Ta4TiN5 (P-6m2)

This crystal was derived from Ta4NbN5 (P-6m2; itself made from TaN by substitution) by replacing Nb by Ti.

Method
r2SCAN: meta-GGA DFT (VASP), gave the structure
PET-OMat-S: machine-learned potential, relaxed for itself

Computing times, on virtual CPUs of a shared Intel Xeon server
Method | k-points | One run
r2SCAN (VASP) | 12×12×2 | 4.1 min on 1 CPU
PET-OMat-S | n/a | under 1 s on 1 CPU
One run is the wall time to compute the 10-atom cell from scratch, at fixed geometry with those k-points, plus any analysis of its bands, orbitals and charges, which differs between methods.

The density of states is a broadened average over interpolated bands, and can be 20% or more from the value at the Fermi level itself.

Structure
The crystal is hexagonal (P-6m2). Its primitive cell in JSON:
{"lattice_angstrom": [[2.9352, 0.0, 0.0], [-1.4676, 2.542, 0.0], [0.0, 0.0, 14.2407]], "species": ["N", "N", "N", "N", "N", "Ti", "Ta", "Ta", "Ta", "Ta"], "fractional": [[0.6667, 0.3333, 0.7023], [0.6667, 0.3333, 0.9028], [0.6667, 0.3333, 0.0972], [0.6667, 0.3333, 0.2977], [0.6667, 0.3333, 0.5], [0.0, 0.0, 0.0], [0.0, 0.0, 0.8046], [0.0, 0.0, 0.1954], [0.0, 0.0, 0.3985], [0.0, 0.0, 0.6015]]}

Properties
Property | r2SCAN | PET-OMat-S
Formation energy (eV/atom) | −1.407 | −1.280
Volume per atom (Å³) | 10.63 | 10.74
Bulk modulus (GPa) | n/a | 320
Density of states at E_F (states/eV per atom) | 0.29 | n/a

It has no band gap in r2SCAN, and the states at the Fermi level are mainly Ti d and Ta d.

Stability
At 0 K, PET-OMat-S finds no imaginary vibration in a supercell of 40 atoms.